Relaxed structures: HfWCN

A uniaxial stress strained HfWCN along [0001]. Positive strain is tensile. The atoms and the rest of the lattice relaxed, so that the only stress is the imposed one.

HfWCN (P3m1), +0.5% uniaxial strain along [0001], relaxed in PBEsol (GPAW):
{"group": "P3m1", "cell": {"a": 2.969, "c": 5.799}, "sites": [["C", "1b", "1/3", "2/3", 0.5208], ["Hf", "1c", "2/3", "1/3", 0.2503], ["N", "1b", "1/3", "2/3", 0.9816], ["W", "1c", "2/3", "1/3", 0.7473]]}

HfWCN (P3m1), +1% uniaxial strain along [0001], relaxed in PBEsol (GPAW):
{"group": "P3m1", "cell": {"a": 2.967, "c": 5.828}, "sites": [["C", "1b", "1/3", "2/3", 0.5212], ["Hf", "1c", "2/3", "1/3", 0.2503], ["N", "1b", "1/3", "2/3", 0.9813], ["W", "1c", "2/3", "1/3", 0.7473]]}

HfWCN (P3m1), +1.5% uniaxial strain along [0001], relaxed in PBEsol (GPAW):
{"group": "P3m1", "cell": {"a": 2.965, "c": 5.857}, "sites": [["C", "1b", "1/3", "2/3", 0.5215], ["Hf", "1c", "2/3", "1/3", 0.2503], ["N", "1b", "1/3", "2/3", 0.981], ["W", "1c", "2/3", "1/3", 0.7472]]}

HfWCN (P3m1), +1.5% uniaxial strain along [0001], other dimensions held, relaxed in PBEsol (GPAW):
{"group": "P3m1", "cell": {"a": 2.972, "c": 5.857}, "sites": [["C", "1b", "1/3", "2/3", 0.5216], ["Hf", "1c", "2/3", "1/3", 0.2503], ["N", "1b", "1/3", "2/3", 0.9809], ["W", "1c", "2/3", "1/3", 0.7472]]}
